Computed properties of Zr4CN3 (Pm)

This crystal was built from Nb4CN3 (Pm; itself made from NbN by substitution) by replacing Nb by Zr.

The geometry is from r2SCAN (500 eV cutoff) under symmetry constraints. Values from PBEsol follow a separate relaxation.

Computing times, on virtual CPUs of a shared AMD EPYC server
Method | k-points | One run
r2SCAN | 7×11×6 | 2.1 min on 1 CPU
PBEsol | 7×11×6 | 74 s on 1 CPU
r2SCAN+SOC | 7×11×6 | 2.1 min on 2 CPUs
HSE06 | 6×9×5 | 89 s on 4 CPUs
HISS+SOC | 6×9×5 | 3.8 min on 16 CPUs
One run is the wall time to compute the 8-atom cell from scratch, at fixed geometry with those k-points, plus any analysis of its bands, orbitals and charges, which differs between methods.

The formation energy's elemental references include diamond-cubic C. The resistivity is only the part that phonons cause in a perfect, ordered crystal, by the Boltzmann equation with harmonic phonons and no thermal expansion. In tests, half of 74 compounds measured 1.1 to 2 times r2SCAN's value, or 1.2 to 2.1 times PBEsol's, in part from their defects. A quarter measured more, carbides often several times as much, and a few about a third less than was computed. With a mean free path under about 3 nm a real metal's resistivity begins to saturate. That is left out, and may be why PBEsol puts titanium's and vanadium's about 25% high. Vanadium's is 60% high in r2SCAN, which makes its coupling too strong. The mean over directions is the inverse of the mean conductivity, and is near a polycrystal's value.

The crystal is monoclinic (Pm). Its primitive cell in fractional coordinates:
a, b, c = 5.756, 3.332, 6.107 Å; α, β, γ = 90°, 108.17°, 90°
C 0.0431 0.5 0.3262
N 0.8941 0.5 0.8632
N 0.5475 0 0.3286
N 0.3891 0 0.8708
Zr 0.2888 0.5 0.06
Zr 0.7686 0.5 0.512
Zr 0.7909 0 0.0638
Zr 0.2779 0 0.5154

Method | Formation energy (eV/atom) | Volume per atom (Å³) | Resistivity from phonons at 300 K (mean over directions), in μΩ cm | Bulk modulus (GPa)
r2SCAN | −1.389 | 13.91 | 68.5 | n/a
PBEsol | −1.319 | 13.56 | 47.9 | 202

It has no band gap in r2SCAN, and the states at the Fermi level are mainly Zr d. It has none in HSE06 or HISS+SOC either.

At 0 K, r2SCAN finds no imaginary vibration in a supercell of 128 atoms.